Relaxed structures: Zr4HfAlN6

Biaxial strain was applied to Zr4HfAlN6 in the (001) plane. Positive strain is tensile. Indices refer to the conventional cell of the ordered crystal (C2/m). The atoms and the rest of the lattice relaxed, so that the only stress is the imposed one.

Zr4HfAlN6 (C2/m), relaxed in HSE06:
{"group": "C2/m", "cell": {"a": 12.303, "b": 3.248, "c": 8.07, "beta": 108.14}, "sites": [["Al", "2c", 0, 0, 0.5], ["Hf", "2a", 0, 0, 0], ["N", "4i", 0.0225, 0, 0.7465], ["N", "4i", 0.1678, 0, 0.5554], ["N", "4i", 0.1759, 0, 0.1622], ["Zr", "4i", 0.1391, 0.5, 0.3326], ["Zr", "4i", 0.1508, 0.5, 0.7432]]}

Zr4HfAlN6 (C2/m), relaxed in HISS:
{"group": "C2/m", "cell": {"a": 12.259, "b": 3.249, "c": 8.071, "beta": 108.31}, "sites": [["Al", "2c", 0, 0, 0.5], ["Hf", "2a", 0, 0, 0], ["N", "4i", 0.0238, 0, 0.747], ["N", "4i", 0.1675, 0, 0.5546], ["N", "4i", 0.1759, 0, 0.1646], ["Zr", "4i", 0.1387, 0.5, 0.3324], ["Zr", "4i", 0.1504, 0.5, 0.7419]]}

Zr4HfAlN6 (C2/m), -1% biaxial strain in the (001) plane, relaxed in r2SCAN:
{"group": "C2/m", "cell": {"a": 12.244, "b": 3.227, "c": 8.085, "beta": 107.72}, "sites": [["Al", "2c", 0, 0, 0.5], ["Hf", "2a", 0, 0, 0], ["N", "4i", 0.0197, 0, 0.745], ["N", "4i", 0.168, 0, 0.5571], ["N", "4i", 0.1759, 0, 0.1578], ["Zr", "4i", 0.1389, 0.5, 0.332], ["Zr", "4i", 0.15, 0.5, 0.7464]]}

Zr4HfAlN6 (C2/m), -1% biaxial strain in the (001) plane, relaxed in PBEsol:
{"group": "C2/m", "cell": {"a": 12.205, "b": 3.182, "c": 8.015, "beta": 107.32}, "sites": [["Al", "2c", 0, 0, 0.5], ["Hf", "2a", 0, 0, 0], ["N", "4i", 0.0167, 0, 0.7435], ["N", "4i", 0.1683, 0, 0.5591], ["N", "4i", 0.176, 0, 0.1538], ["Zr", "4i", 0.1399, 0.5, 0.3329], ["Zr", "4i", 0.1503, 0.5, 0.7503]]}

Zr4HfAlN6 (C2/m), -1% biaxial strain in the (001) plane, relaxed in HSE06:
{"group": "C2/m", "cell": {"a": 12.181, "b": 3.216, "c": 8.106, "beta": 107.81}, "sites": [["Al", "2c", 0, 0, 0.5], ["Hf", "2a", 0, 0, 0], ["N", "4i", 0.0208, 0, 0.7453], ["N", "4i", 0.168, 0, 0.5558], ["N", "4i", 0.176, 0, 0.1609], ["Zr", "4i", 0.1383, 0.5, 0.3326], ["Zr", "4i", 0.1502, 0.5, 0.7431]]}

Zr4HfAlN6 (C2/m), -1% biaxial strain in the (001) plane, relaxed in HISS:
{"group": "C2/m", "cell": {"a": 12.138, "b": 3.218, "c": 8.107, "beta": 108.01}, "sites": [["Al", "2c", 0, 0, 0.5], ["Hf", "2a", 0, 0, 0], ["N", "4i", 0.0221, 0, 0.7458], ["N", "4i", 0.1677, 0, 0.555], ["N", "4i", 0.1759, 0, 0.1634], ["Zr", "4i", 0.1378, 0.5, 0.3325], ["Zr", "4i", 0.1498, 0.5, 0.7417]]}

Zr4HfAlN6 (C2/m), -0.5% biaxial strain in the (001) plane, relaxed in r2SCAN:
{"group": "C2/m", "cell": {"a": 12.306, "b": 3.244, "c": 8.067, "beta": 107.9}, "sites": [["Al", "2c", 0, 0, 0.5], ["Hf", "2a", 0, 0, 0], ["N", "4i", 0.0206, 0, 0.7456], ["N", "4i", 0.1679, 0, 0.5568], ["N", "4i", 0.1759, 0, 0.1585], ["Zr", "4i", 0.1392, 0.5, 0.3321], ["Zr", "4i", 0.1503, 0.5, 0.7465]]}

Zr4HfAlN6 (C2/m), -0.5% biaxial strain in the (001) plane, relaxed in PBEsol:
{"group": "C2/m", "cell": {"a": 12.266, "b": 3.198, "c": 7.996, "beta": 107.51}, "sites": [["Al", "2c", 0, 0, 0.5], ["Hf", "2a", 0, 0, 0], ["N", "4i", 0.0175, 0, 0.744], ["N", "4i", 0.1683, 0, 0.5589], ["N", "4i", 0.1758, 0, 0.1544], ["Zr", "4i", 0.1401, 0.5, 0.3329], ["Zr", "4i", 0.1507, 0.5, 0.7502]]}

Zr4HfAlN6 (C2/m), -0.5% biaxial strain in the (001) plane, relaxed in HSE06:
{"group": "C2/m", "cell": {"a": 12.242, "b": 3.232, "c": 8.087, "beta": 107.98}, "sites": [["Al", "2c", 0, 0, 0.5], ["Hf", "2a", 0, 0, 0], ["N", "4i", 0.0217, 0, 0.7459], ["N", "4i", 0.1679, 0, 0.5555], ["N", "4i", 0.176, 0, 0.1615], ["Zr", "4i", 0.1387, 0.5, 0.3326], ["Zr", "4i", 0.1505, 0.5, 0.7432]]}

Zr4HfAlN6 (C2/m), -0.5% biaxial strain in the (001) plane, relaxed in HISS:
{"group": "C2/m", "cell": {"a": 12.2, "b": 3.234, "c": 8.089, "beta": 108.17}, "sites": [["Al", "2c", 0, 0, 0.5], ["Hf", "2a", 0, 0, 0], ["N", "4i", 0.023, 0, 0.7464], ["N", "4i", 0.1676, 0, 0.5548], ["N", "4i", 0.1759, 0, 0.164], ["Zr", "4i", 0.1382, 0.5, 0.3324], ["Zr", "4i", 0.1501, 0.5, 0.7418]]}

Zr4HfAlN6 (C2/m), +0.5% biaxial strain in the (001) plane, relaxed in r2SCAN:
{"group": "C2/m", "cell": {"a": 12.43, "b": 3.276, "c": 8.031, "beta": 108.24}, "sites": [["Al", "2c", 0, 0, 0.5], ["Hf", "2a", 0, 0, 0], ["N", "4i", 0.0224, 0, 0.7468], ["N", "4i", 0.1678, 0, 0.5565], ["N", "4i", 0.1757, 0, 0.1598], ["Zr", "4i", 0.1401, 0.5, 0.3323], ["Zr", "4i", 0.151, 0.5, 0.7465]]}

Zr4HfAlN6 (C2/m), +0.5% biaxial strain in the (001) plane, relaxed in PBEsol:
{"group": "C2/m", "cell": {"a": 12.39, "b": 3.23, "c": 7.962, "beta": 107.89}, "sites": [["Al", "2c", 0, 0, 0.5], ["Hf", "2a", 0, 0, 0], ["N", "4i", 0.0194, 0, 0.7453], ["N", "4i", 0.1682, 0, 0.5584], ["N", "4i", 0.1756, 0, 0.1558], ["Zr", "4i", 0.1408, 0.5, 0.3332], ["Zr", "4i", 0.1515, 0.5, 0.75]]}

Zr4HfAlN6 (C2/m), +0.5% biaxial strain in the (001) plane, relaxed in HSE06:
{"group": "C2/m", "cell": {"a": 12.365, "b": 3.265, "c": 8.051, "beta": 108.3}, "sites": [["Al", "2c", 0, 0, 0.5], ["Hf", "2a", 0, 0, 0], ["N", "4i", 0.0234, 0, 0.7471], ["N", "4i", 0.1677, 0, 0.5552], ["N", "4i", 0.1759, 0, 0.1628], ["Zr", "4i", 0.1397, 0.5, 0.3327], ["Zr", "4i", 0.1511, 0.5, 0.7434]]}

Zr4HfAlN6 (C2/m), +0.5% biaxial strain in the (001) plane, relaxed in HISS:
{"group": "C2/m", "cell": {"a": 12.323, "b": 3.266, "c": 8.052, "beta": 108.47}, "sites": [["Al", "2c", 0, 0, 0.5], ["Hf", "2a", 0, 0, 0], ["N", "4i", 0.0247, 0, 0.7477], ["N", "4i", 0.1674, 0, 0.5544], ["N", "4i", 0.176, 0, 0.1652], ["Zr", "4i", 0.1393, 0.5, 0.3323], ["Zr", "4i", 0.1506, 0.5, 0.742]]}

Zr4HfAlN6 (C2/m), +1% biaxial strain in the (001) plane, relaxed in r2SCAN:
{"group": "C2/m", "cell": {"a": 12.492, "b": 3.292, "c": 8.013, "beta": 108.4}, "sites": [["Al", "2c", 0, 0, 0.5], ["Hf", "2a", 0, 0, 0], ["N", "4i", 0.0233, 0, 0.7474], ["N", "4i", 0.1677, 0, 0.5563], ["N", "4i", 0.1757, 0, 0.1605], ["Zr", "4i", 0.1406, 0.5, 0.3324], ["Zr", "4i", 0.1513, 0.5, 0.7467]]}

Zr4HfAlN6 (C2/m), +1% biaxial strain in the (001) plane, relaxed in PBEsol:
{"group": "C2/m", "cell": {"a": 12.451, "b": 3.246, "c": 7.945, "beta": 108.07}, "sites": [["Al", "2c", 0, 0, 0.5], ["Hf", "2a", 0, 0, 0], ["N", "4i", 0.0203, 0, 0.7459], ["N", "4i", 0.1681, 0, 0.5582], ["N", "4i", 0.1755, 0, 0.1565], ["Zr", "4i", 0.1413, 0.5, 0.3334], ["Zr", "4i", 0.1519, 0.5, 0.7501]]}

Zr4HfAlN6 (C2/m), +1% biaxial strain in the (001) plane, relaxed in HSE06:
{"group": "C2/m", "cell": {"a": 12.427, "b": 3.281, "c": 8.033, "beta": 108.45}, "sites": [["Al", "2c", 0, 0, 0.5], ["Hf", "2a", 0, 0, 0], ["N", "4i", 0.0244, 0, 0.7478], ["N", "4i", 0.1677, 0, 0.555], ["N", "4i", 0.1759, 0, 0.1635], ["Zr", "4i", 0.1403, 0.5, 0.3327], ["Zr", "4i", 0.1513, 0.5, 0.7436]]}

Zr4HfAlN6 (C2/m), +1% biaxial strain in the (001) plane, relaxed in HISS:
{"group": "C2/m", "cell": {"a": 12.384, "b": 3.283, "c": 8.033, "beta": 108.62}, "sites": [["Al", "2c", 0, 0, 0.5], ["Hf", "2a", 0, 0, 0], ["N", "4i", 0.0257, 0, 0.7484], ["N", "4i", 0.1673, 0, 0.5542], ["N", "4i", 0.176, 0, 0.1659], ["Zr", "4i", 0.14, 0.5, 0.3323], ["Zr", "4i", 0.1507, 0.5, 0.7422]]}

Zr4HfAlN6 (C2/m), +1% biaxial strain in the (001) plane, other dimensions held, relaxed in r2SCAN:
{"group": "C2/m", "cell": {"a": 12.492, "b": 3.292, "c": 8.056, "beta": 108.24}, "sites": [["Al", "2c", 0, 0, 0.5], ["Hf", "2a", 0, 0, 0], ["N", "4i", 0.0235, 0, 0.7475], ["N", "4i", 0.1676, 0, 0.5557], ["N", "4i", 0.1757, 0, 0.1618], ["Zr", "4i", 0.1403, 0.5, 0.3322], ["Zr", "4i", 0.1513, 0.5, 0.7449]]}

Zr4HfAlN6 (C2/m), +1% biaxial strain in the (001) plane, other dimensions held, relaxed in PBEsol:
{"group": "C2/m", "cell": {"a": 12.452, "b": 3.246, "c": 7.986, "beta": 107.87}, "sites": [["Al", "2c", 0, 0, 0.5], ["Hf", "2a", 0, 0, 0], ["N", "4i", 0.0205, 0, 0.746], ["N", "4i", 0.1681, 0, 0.5575], ["N", "4i", 0.1755, 0, 0.1578], ["Zr", "4i", 0.1409, 0.5, 0.3332], ["Zr", "4i", 0.1519, 0.5, 0.7481]]}

Zr4HfAlN6 (C2/m), +1% biaxial strain in the (001) plane, other dimensions held, relaxed in HSE06:
{"group": "C2/m", "cell": {"a": 12.427, "b": 3.281, "c": 8.077, "beta": 108.3}, "sites": [["Al", "2c", 0, 0, 0.5], ["Hf", "2a", 0, 0, 0], ["N", "4i", 0.0246, 0, 0.7479], ["N", "4i", 0.1676, 0, 0.5544], ["N", "4i", 0.1759, 0, 0.1647], ["Zr", "4i", 0.14, 0.5, 0.3325], ["Zr", "4i", 0.1513, 0.5, 0.7418]]}

Zr4HfAlN6 (C2/m), +1% biaxial strain in the (001) plane, other dimensions held, relaxed in HISS:
{"group": "C2/m", "cell": {"a": 12.384, "b": 3.283, "c": 8.078, "beta": 108.47}, "sites": [["Al", "2c", 0, 0, 0.5], ["Hf", "2a", 0, 0, 0], ["N", "4i", 0.0259, 0, 0.7485], ["N", "4i", 0.1672, 0, 0.5536], ["N", "4i", 0.176, 0, 0.1671], ["Zr", "4i", 0.1396, 0.5, 0.3321], ["Zr", "4i", 0.1507, 0.5, 0.7405]]}
